Relaxed structures: Ag3SnSe3

One point defect at a time was put into Ag3SnSe3: Sn-on-Ag antisite; Se-on-Sn antisite; Ag-on-Sn antisite. The perfect cell has 28 atoms. Its lattice was held, and the atoms relaxed.

Ag3SnSe3 (R-3), relaxed in r2SCAN:
{"group": "R-3", "cell": {"a": 7.307, "c": 21.601}, "sites": [["Ag", "18f", 0.0047, 0.6577, 0.3682], ["Se", "18f", 0.0002, 0.3313, 0.7598], ["Sn", "6c", 0, 0, 0.1672]]}

Ag3SnSe3 (R-3), relaxed in PBEsol:
{"group": "R-3", "cell": {"a": 7.191, "c": 21.228}, "sites": [["Ag", "18f", 0.011, 0.649, 0.3686], ["Se", "18f", 0.001, 0.6781, 0.5732], ["Sn", "6c", 0, 0, 0.1676]]}

A neutral Sn-on-Ag antisite in Ag3SnSe3 (R-3), 28-atom cell, relaxed in r2SCAN:
28
Lattice="-7.307 0 0 3.6535 -6.3281 0 3.6535 -2.1094 14.4007" pbc="T T T"
Ag 1.195 -6.335 0.945
Ag -2.107 -4.347 0.946
Ag 0.932 -1.943 0.985
Se 2.514 -4.102 1.585
Se -1.145 -6.447 2.143
Se -1.381 -2.097 2.154
Sn 3.696 -6.435 3.708
Sn -0.124 -4.23 3.707
Se 1.161 -6.362 5.205
Se -2.477 -4.066 5.192
Se 1.367 -2.114 5.165
Ag -1.395 -6.193 6.377
Ag -1.01 -2.009 6.367
Ag 2.425 -4.466 6.471
Ag 0.987 -6.469 7.9
Ag -2.342 -4.002 7.906
Ag 1.399 -2.205 7.878
Se -1.298 -6.296 9.23
Se 2.501 -4.279 9.161
Se -1.106 -2.011 9.174
Sn 0.047 -4.193 10.539
Sn -3.595 -2.127 10.542
Se 1.189 -6.341 12.535
Se -2.484 -4.253 12.497
Se 1.189 -2.065 12.467
Sn -1.239 -6.319 13.421
Ag 2.33 -4.174 13.697
Ag -1.23 -2.242 13.711

A neutral Sn-on-Ag antisite in Ag3SnSe3 (R-3), 28-atom cell, relaxed in PBEsol:
28
Lattice="-7.1911 0 0 3.5956 -6.2277 0 3.5956 -2.0759 14.152" pbc="T T T"
Ag 1.222 -6.134 0.865
Ag -2.084 -4.278 0.93
Ag 0.912 -1.912 0.982
Se 2.49 -3.994 1.708
Se -1.082 -6.355 2.096
Se -1.406 -2.032 2.1
Sn 3.639 -6.255 3.648
Sn -0.08 -4.101 3.648
Se 1.46 -2.1 5.043
Se 1.031 -6.325 5.082
Se -2.487 -3.852 5.085
Ag -1.593 -5.997 6.292
Ag -0.828 -1.829 6.264
Ag 2.512 -4.774 6.478
Ag 0.741 -6.677 7.724
Ag 1.603 -2.313 7.676
Ag -2.344 -3.701 7.768
Se -0.954 -1.89 9.031
Se -1.433 -6.158 9.06
Se 2.487 -4.339 9.068
Sn -3.534 -2.072 10.336
Sn 0.019 -4.157 10.37
Se -2.474 -4.153 12.248
Se 1.136 -2.072 12.178
Se 1.203 -6.246 12.298
Sn -1.229 -6.223 13.231
Ag 2.282 -4.093 13.451
Ag -1.208 -2.218 13.47

A neutral Se-on-Sn antisite in Ag3SnSe3 (R-3), 28-atom cell, relaxed in r2SCAN:
{"group": "R3", "cell": {"a": 7.307, "c": 43.202}, "sites": [["Ag", "9b", 0.0069, 0.3492, 0.1834], ["Ag", "9b", 0.0091, 0.356, 0.6852], ["Ag", "9b", 0.0093, 0.6707, 0.8149], ["Ag", "9b", 0.0145, 0.6693, 0.3171], ["Se", "3a", 0, 0, 0.4155], ["Se", "9b", 0.0051, 0.6471, 0.0476], ["Se", "9b", 0.0059, 0.6557, 0.5458], ["Se", "9b", 0.0177, 0.3447, 0.6209], ["Se", "9b", 0.0192, 0.3439, 0.1192], ["Sn", "3a", 0, 0, 0.0828], ["Sn", "3a", 0, 0, 0.5836], ["Sn", "3a", 0, 0, 0.9156]]}

A neutral Se-on-Sn antisite in Ag3SnSe3 (R-3), 28-atom cell, relaxed in PBEsol:
{"group": "R3", "cell": {"a": 7.191, "c": 42.456}, "sites": [["Ag", "9b", 0.0066, 0.3643, 0.8166], ["Ag", "9b", 0.0198, 0.6738, 0.0166], ["Ag", "9b", 0.0199, 0.3349, 0.6478], ["Ag", "9b", 0.0322, 0.6787, 0.5186], ["Se", "3a", 0, 0, 0.5834], ["Se", "9b", 0.0037, 0.6855, 0.7875], ["Se", "9b", 0.0063, 0.3363, 0.7123], ["Se", "9b", 0.0165, 0.6823, 0.2853], ["Se", "9b", 0.0189, 0.3358, 0.2149], ["Sn", "3a", 0, 0, 0.085], ["Sn", "3a", 0, 0, 0.4164], ["Sn", "3a", 0, 0, 0.9162]]}

A neutral Ag-on-Sn antisite in Ag3SnSe3 (R-3), 28-atom cell, relaxed in r2SCAN:
{"group": "R3", "cell": {"a": 7.307, "c": 43.202}, "sites": [["Ag", "3a", 0, 0, 0.4089], ["Ag", "9b", 0.0107, 0.3127, 0.1826], ["Ag", "9b", 0.045, 0.768, 0.6578], ["Ag", "9b", 0.1023, 0.668, 0.4727], ["Ag", "9b", 0.1032, 0.4069, 0.0179], ["Se", "9b", 0.0026, 0.6275, 0.2132], ["Se", "9b", 0.0096, 0.6401, 0.3839], ["Se", "9b", 0.025, 0.3398, 0.2859], ["Se", "9b", 0.0684, 0.334, 0.1214], ["Sn", "3a", 0, 0, 0.0831], ["Sn", "3a", 0, 0, 0.5835], ["Sn", "3a", 0, 0, 0.9186]]}

A neutral Ag-on-Sn antisite in Ag3SnSe3 (R-3), 28-atom cell, relaxed in PBEsol:
{"group": "R3", "cell": {"a": 7.191, "c": 42.456}, "sites": [["Ag", "3a", 0, 0, 0.5917], ["Ag", "9b", 0.0213, 0.3399, 0.4834], ["Ag", "9b", 0.0377, 0.2608, 0.6498], ["Ag", "9b", 0.0991, 0.6701, 0.8587], ["Ag", "9b", 0.1094, 0.7109, 0.0097], ["Se", "9b", 0.0083, 0.6488, 0.7878], ["Se", "9b", 0.0084, 0.4067, 0.212], ["Se", "9b", 0.02, 0.3462, 0.3804], ["Se", "9b", 0.0416, 0.6864, 0.9493], ["Sn", "3a", 0, 0, 0.0806], ["Sn", "3a", 0, 0, 0.4167], ["Sn", "3a", 0, 0, 0.9179]]}
